Relaxed structures: CaAlSiH

In CaAlSiH, every Al atom was replaced by Sc or Ga. Each began in the structure of CaAlSiH, and the atoms and the lattice relaxed within its symmetry.

CaAlSiH (P3m1), relaxed in PBE (VASP):
{"group": "P3m1", "cell": {"a": 4.142, "c": 4.705}, "sites": [["Al", "1a", 0, 0, 0.4567], ["Ca", "1b", "1/3", "2/3", 0.9995], ["H", "1a", 0, 0, 0.0845], ["Si", "1c", "2/3", "1/3", 0.566]]}

CaAlSiH (P3m1), relaxed in LDA (CP2K):
{"group": "P3m1", "cell": {"a": 4.077, "c": 4.501}, "sites": [["Al", "1a", 0, 0, 0.4577], ["Ca", "1b", "1/3", "2/3", 0.0064], ["H", "1a", 0, 0, 0.0755], ["Si", "1c", "2/3", "1/3", 0.5671]]}

CaScSiH (P-6m2), relaxed in PBE (VASP):
{"group": "P-6m2", "cell": {"a": 4.543, "c": 4.308}, "sites": [["Ca", "1a", 0, 0, 0], ["H", "1e", "2/3", "1/3", 0], ["Sc", "1f", "2/3", "1/3", 0.5], ["Si", "1d", "1/3", "2/3", 0.5]]}

CaScSiH (P-6m2), relaxed in r2SCAN (VASP):
{"group": "P-6m2", "cell": {"a": 4.527, "c": 4.342}, "sites": [["Ca", "1a", 0, 0, 0], ["H", "1e", "2/3", "1/3", 0], ["Sc", "1f", "2/3", "1/3", 0.5], ["Si", "1d", "1/3", "2/3", 0.5]]}

CaScSiH (P-6m2), relaxed in LDA (CP2K):
{"group": "P-6m2", "cell": {"a": 4.466, "c": 4.143}, "sites": [["Ca", "1a", 0, 0, 0], ["H", "1e", "2/3", "1/3", 0], ["Sc", "1f", "2/3", "1/3", 0.5], ["Si", "1d", "1/3", "2/3", 0.5]]}

CaGaSiH (P3m1), relaxed in PBE (VASP):
{"group": "P3m1", "cell": {"a": 4.094, "c": 4.768}, "sites": [["Ca", "1b", "1/3", "2/3", 0.0061], ["Ga", "1a", 0, 0, 0.4493], ["H", "1a", 0, 0, 0.0798], ["Si", "1c", "2/3", "1/3", 0.5715]]}

CaGaSiH (P3m1), relaxed in LDA (CP2K):
{"group": "P3m1", "cell": {"a": 4.019, "c": 4.559}, "sites": [["Ca", "1b", "1/3", "2/3", 0.0126], ["Ga", "1a", 0, 0, 0.4472], ["H", "1a", 0, 0, 0.0712], ["Si", "1c", "2/3", "1/3", 0.5757]]}

CaScSiH (P3m1), held on the lattice of CaAlSiH, relaxed in PBEsol (Quantum ESPRESSO):
{"group": "P3m1", "cell": {"a": 4.121, "c": 4.549}, "sites": [["Ca", "1b", "1/3", "2/3", 0.0073], ["H", "1a", 0, 0, 0.0179], ["Sc", "1a", 0, 0, 0.4795], ["Si", "1c", "2/3", "1/3", 0.602]]}

CaScSiH (P3m1), held on the lattice of CaAlSiH, relaxed in PBE (VASP):
{"group": "P3m1", "cell": {"a": 4.143, "c": 4.703}, "sites": [["Ca", "1b", "1/3", "2/3", 0.9985], ["H", "1a", 0, 0, 0.0352], ["Sc", "1a", 0, 0, 0.4712], ["Si", "1c", "2/3", "1/3", 0.6019]]}

CaScSiH (P3m1), held on the lattice of CaAlSiH, relaxed in r2SCAN (VASP):
{"group": "P3m1", "cell": {"a": 4.125, "c": 4.739}, "sites": [["Ca", "1b", "1/3", "2/3", 0.996], ["H", "1a", 0, 0, 0.0423], ["Sc", "1a", 0, 0, 0.4682], ["Si", "1c", "2/3", "1/3", 0.6003]]}

CaScSiH (P3m1), held on the lattice of CaAlSiH, relaxed in LDA (CP2K):
{"group": "P3m1", "cell": {"a": 4.077, "c": 4.499}, "sites": [["Ca", "1b", "1/3", "2/3", 0.0094], ["H", "1a", 0, 0, 0.0171], ["Sc", "1a", 0, 0, 0.4763], ["Si", "1c", "2/3", "1/3", 0.6039]]}
